Hexagonal Ca2Mg3Ag from first principles

The starting structure is a calculated one from the Alexandria database (agm005683127).

Our DFT code relaxed the cell in r2SCAN, with our DFT code's soft PAW datasets, plane waves to 500 eV, Gaussian smearing of 0.1 eV. That geometry also served for the hybrid HSE06 (our DFT code). A copy was also relaxed with PBEsol (our DFT code) and the machine-learned potential PET-OMat-S.

Computing times, on virtual CPUs of a shared AMD EPYC server
Method | k-points | One run
r2SCAN (our DFT code) | 6×6×3 | 40 s on 1 CPU
r2SCAN (VASP) | 6×6×3 | not given
PBEsol (our DFT code) | 6×6×3 | 25 s on 1 CPU
r2SCAN+D4 (VASP) | 6×6×3 | not given
r2SCAN-L (VASP) | 6×6×3 | not given
HSE06 (our DFT code) | 6×6×3 | 48 s on 6 CPUs
HISS (our DFT code) | 6×6×3 | 60 s on 6 CPUs
PET-OMat-S | n/a | under 1 s on 1 CPU
One run is the wall time to compute the 12-atom cell from scratch, at fixed geometry with those k-points, plus any analysis of its bands, orbitals and charges, which differs between methods.

HSE06 tends to make a metal's bands too wide and its moments too large, so a GGA is often nearer to measurement. The density of states is a broadened average over interpolated bands, and can be 20% or more from the value at the Fermi level itself.

data_Ca2Mg3Ag
_symmetry_space_group_name_H-M 'P63/mmc'
_symmetry_Int_Tables_number 194
_cell_length_a 6.117
_cell_length_b 6.117
_cell_length_c 9.624
_cell_angle_alpha 90
_cell_angle_beta 90
_cell_angle_gamma 120
loop_
_atom_site_label
_atom_site_fract_x
_atom_site_fract_y
_atom_site_fract_z
Mg1 0.3273 0.1636 0.25
Ca1 0.3333 0.6667 0.0591
Ag1 0 0 0

At 0 K, PBEsol finds no imaginary vibration at the zone centre.

Property | r2SCAN | HSE06 | PBEsol | PET-OMat-S
Formation energy (eV/atom) | −0.179 | n/a | −0.188 | −0.200
Volume per atom (Å³) | 25.99 | n/a | 25.25 | 26.13
Bulk modulus (GPa) | n/a | n/a | 36 | 34
Density of states within 0.4 eV of E_F (states/eV per atom) | 0.59 | 0.52 | 0.62 | n/a
Highest phonon at Γ (cm⁻¹) | n/a | n/a | 300 | 289

It has no band gap in r2SCAN. It has none in HSE06 or HISS either.